Relaxed structures: W2S3Se

In W2S3Se, one W atom in 8 (site 3 of 4) was replaced by Cr or Re. All runs used one cell of 24 atoms, in which the atoms and the lattice relaxed.

W2S3Se (Pmm2), relaxed in r2SCAN+D3(BJ) (VASP):
{"group": "Pmm2", "cell": {"a": 3.201, "b": 12.604, "c": 5.54}, "sites": [["S", "2g", 0, 0.1232, 0.6674], ["S", "2h", 0.5, 0.1229, 0.1667], ["S", "2h", 0.5, 0.3764, 0.8325], ["Se", "2g", 0, 0.3657, 0.3335], ["W", "1a", 0, 0, 0.3339], ["W", "1b", 0, 0.5, 0.6716], ["W", "1c", 0.5, 0, 0.8335], ["W", "1d", 0.5, 0.5, 0.1609]]}

Cr substituting for W (site 3 of 4) in W2S3Se (Pmm2), 1 in 8, relaxed in r2SCAN+D3(BJ) (VASP):
{"group": "Amm2", "cell": {"a": 12.567, "b": 6.378, "c": 11.039}, "sites": [["Cr", "2a", 0, 0, 0.8324], ["S", "4c", 0.1202, 0, 0.6704], ["S", "4c", 0.1236, 0, 0.1656], ["S", "8f", 0.12, 0.2429, 0.9135], ["S", "8f", 0.3757, 0.25, 0.5844], ["Se", "4c", 0.3648, 0, 0.3341], ["Se", "4c", 0.3649, 0, 0.8339], ["W", "2a", 0, 0, 0.3328], ["W", "2b", 0.5, 0, 0.1651], ["W", "2b", 0.5, 0, 0.665], ["W", "4d", 0, 0.2493, 0.5824], ["W", "4e", 0.5, 0.25, 0.9201]]}

Cr substituting for W (site 3 of 4) in W2S3Se (Pmm2), 1 in 8, relaxed in PBE+D3(BJ) (VASP):
{"group": "Amm2", "cell": {"a": 12.303, "b": 6.345, "c": 10.979}, "sites": [["Cr", "2a", 0, 0, 0.8322], ["S", "4c", 0.1238, 0, 0.6707], ["S", "4c", 0.1276, 0, 0.1653], ["S", "8f", 0.1234, 0.2422, 0.9132], ["S", "8f", 0.3718, 0.25, 0.5846], ["Se", "4c", 0.3602, 0, 0.3343], ["Se", "4c", 0.3604, 0, 0.8341], ["W", "2a", 0, 0, 0.3322], ["W", "2b", 0.5, 0, 0.1654], ["W", "2b", 0.5, 0, 0.6653], ["W", "4d", 0, 0.2497, 0.5824], ["W", "4e", 0.5, 0.25, 0.9202]]}

Re substituting for W (site 3 of 4) in W2S3Se (Pmm2), 1 in 8, relaxed in r2SCAN+D3(BJ) (VASP):
{"group": "Amm2", "cell": {"a": 12.548, "b": 6.415, "c": 11.105}, "sites": [["Re", "2a", 0, 0, 0.8321], ["S", "4c", 0.1222, 0, 0.6665], ["S", "4c", 0.1241, 0, 0.1661], ["S", "8f", 0.1217, 0.2489, 0.916], ["S", "8f", 0.3759, 0.2499, 0.5841], ["Se", "4c", 0.3652, 0, 0.3337], ["Se", "4c", 0.3653, 0, 0.8336], ["W", "2a", 0, 0, 0.3306], ["W", "2b", 0.5, 0, 0.1644], ["W", "2b", 0.5, 0, 0.6645], ["W", "4d", 0, 0.2472, 0.0843], ["W", "4e", 0.5, 0.2499, 0.92]]}

Re substituting for W (site 3 of 4) in W2S3Se (Pmm2), 1 in 8, relaxed in PBE+D3(BJ) (VASP):
{"group": "Amm2", "cell": {"a": 12.274, "b": 6.376, "c": 11.035}, "sites": [["Re", "2a", 0, 0, 0.8318], ["S", "4c", 0.1265, 0, 0.6662], ["S", "4c", 0.1286, 0, 0.1661], ["S", "8f", 0.1258, 0.249, 0.9161], ["S", "8f", 0.3718, 0.2499, 0.5841], ["Se", "4c", 0.3604, 0, 0.3337], ["Se", "4c", 0.3605, 0, 0.8335], ["W", "2a", 0, 0, 0.3304], ["W", "2b", 0.5, 0, 0.1645], ["W", "2b", 0.5, 0, 0.6646], ["W", "4d", 0, 0.2467, 0.0845], ["W", "4e", 0.5, 0.2498, 0.9199]]}
